Crystal record: InVTe4 (P21/m)

The starting structure is that of MoTe2 (P2_1/m), with Mo replaced by equal parts of In and V in one ordered arrangement.

VASP relaxed the cell in PBE+D3(BJ), with PBE PAW potentials (V_sv, In_d, Te), a 500 eV cutoff, Gaussian smearing of 0.1 eV. That geometry also served for LAK (VASP), LDA (GPAW) and all-electron LDA (VWN) (FLEUR).

Computing times, on virtual CPUs of a shared server
Method | k-points | One run
PBE+D3(BJ) (VASP) | 5×9×3 | not given
LDA (GPAW) | 5×9×3 | 7.4 min on 8 CPUs
LDA (VWN) (FLEUR) | 5×9×3 | not given
LAK (VASP) | 5×9×3 | not given
One run is the wall time to compute the 12-atom cell from scratch, at fixed geometry with those k-points, plus any analysis of its bands, orbitals and charges, which differs between methods.

The density of states is a broadened average over interpolated bands, and can be 20% or more from the value at the Fermi level itself. The spins were started parallel.

Formation energy (eV/atom): PBE+D3(BJ) gives −0.159
Spin moment per atom (μB): PBE+D3(BJ) gives 0.23, LAK gives 0.24, LDA gives 0.22, LDA (VWN) gives 0.22
Volume per atom (Å³): PBE+D3(BJ) gives 26.85
Density of states within 0.4 eV of E_F (states/eV per atom): PBE+D3(BJ) gives 0.60, LAK gives 0.48, LDA gives 0.67, LDA (VWN) gives 0.67

It has no band gap in PBE+D3(BJ), and the states at the Fermi level are mainly V d and Te p. Local-orbital LDA in the program CP2K has no result, as it didn't converge within the allowed steps.

The crystal is monoclinic (P21/m). Its primitive cell in POSCAR format:
InVTe4
1.0
6.9608 0 -0.437
0 3.6614 0
-1.6854 0 12.7479
V In Te
2 2 8
Direct
0.7858 0.75 0.998
0.2142 0.25 0.002
0.7536 0.25 0.5104
0.2464 0.75 0.4896
0.3909 0.75 0.8932
0.6091 0.25 0.1068
0.877 0.25 0.8618
0.123 0.75 0.1382
0.4798 0.25 0.6493
0.5202 0.75 0.3507
0.0117 0.75 0.6535
0.9883 0.25 0.3465